Relaxed structures: Ni4Au3In3

In Ni4Au3In3, a fraction x of the Au atoms was replaced by Co. Every composition used one cell of 10 atoms with 3 of these sites, and the atoms and the lattice relaxed.

Ni4Au3In3 (P2/m), relaxed in HSE06:
{"group": "P2/m", "cell": {"a": 5.249, "b": 4.13, "c": 7.734, "beta": 95.12}, "sites": [["Au", "1f", 0, 0.5, 0.5], ["Au", "2n", 0.353, 0.5, 0.1585], ["In", "1a", 0, 0, 0], ["In", "2m", 0.3499, 0, 0.6654], ["Ni", "2m", 0.1489, 0, 0.3294], ["Ni", "2n", 0.1437, 0.5, 0.8282]]}

Ni4CoAu2In3 (Pm), spin-polarized, relaxed in PBEsol:
{"group": "Pm", "cell": {"a": 5.108, "b": 4.049, "c": 7.65, "beta": 94.12}, "sites": [["Au", "1b", 0.3662, 0.5, 0.1379], ["Au", "1b", 0.9979, 0.5, 0.502], ["Co", "1b", 0.6621, 0.5, 0.845], ["In", "1a", 0.3603, 0, 0.676], ["In", "1a", 0.6393, 0, 0.3403], ["In", "1a", 0.9769, 0, 0.9981], ["Ni", "1a", 0.1411, 0, 0.3247], ["Ni", "1a", 0.8482, 0, 0.6797], ["Ni", "1b", 0.144, 0.5, 0.8245], ["Ni", "1b", 0.864, 0.5, 0.1717]]}

Ni4CoAu2In3 (Pm), spin-polarized, relaxed in HSE06:
{"group": "Pm", "cell": {"a": 5.161, "b": 4.104, "c": 7.756, "beta": 95.05}, "sites": [["Au", "1b", 0.0133, 0.5, 0.5002], ["Au", "1b", 0.3596, 0.5, 0.1493], ["Co", "1b", 0.6472, 0.5, 0.8493], ["In", "1a", 0.3567, 0, 0.6737], ["In", "1a", 0.6517, 0, 0.3392], ["In", "1a", 0.9743, 0, 0.9952], ["Ni", "1a", 0.1512, 0, 0.3217], ["Ni", "1a", 0.8514, 0, 0.6694], ["Ni", "1b", 0.1326, 0.5, 0.829], ["Ni", "1b", 0.8621, 0.5, 0.173]]}

Ni4Co2AuIn3 (Pm), spin-polarized, relaxed in HSE06 (doubtful):
{"group": "Pm", "cell": {"a": 5.242, "b": 4.09, "c": 7.582, "beta": 94.51}, "sites": [["Au", "1b", 0.3455, 0.5, 0.1536], ["Co", "1b", 0.0162, 0.5, 0.4912], ["Co", "1b", 0.6528, 0.5, 0.851], ["In", "1a", 0.3839, 0, 0.672], ["In", "1a", 0.6261, 0, 0.327], ["In", "1a", 0.9863, 0, 0.0052], ["Ni", "1a", 0.1224, 0, 0.3504], ["Ni", "1a", 0.8813, 0, 0.6565], ["Ni", "1b", 0.1327, 0.5, 0.8144], ["Ni", "1b", 0.8529, 0.5, 0.1787]]}

Ni4Co3In3 (P2/m), spin-polarized, relaxed in PBEsol:
{"group": "P2/m", "cell": {"a": 5.001, "b": 4.006, "c": 7.266, "beta": 95.48}, "sites": [["Co", "1f", 0, 0.5, 0.5], ["Co", "2n", 0.3459, 0.5, 0.133], ["In", "1a", 0, 0, 0], ["In", "2m", 0.3979, 0, 0.685], ["Ni", "2m", 0.1133, 0, 0.3501], ["Ni", "2n", 0.1457, 0.5, 0.8161]]}

Ni4Co3In3 (P2/m), spin-polarized, relaxed in HSE06:
{"group": "P2/m", "cell": {"a": 5.085, "b": 4.138, "c": 7.533, "beta": 98.41}, "sites": [["Co", "1f", 0, 0.5, 0.5], ["Co", "2n", 0.332, 0.5, 0.151], ["In", "1a", 0, 0, 0], ["In", "2m", 0.3993, 0, 0.6779], ["Ni", "2m", 0.1061, 0, 0.3515], ["Ni", "2n", 0.1539, 0.5, 0.823]]}
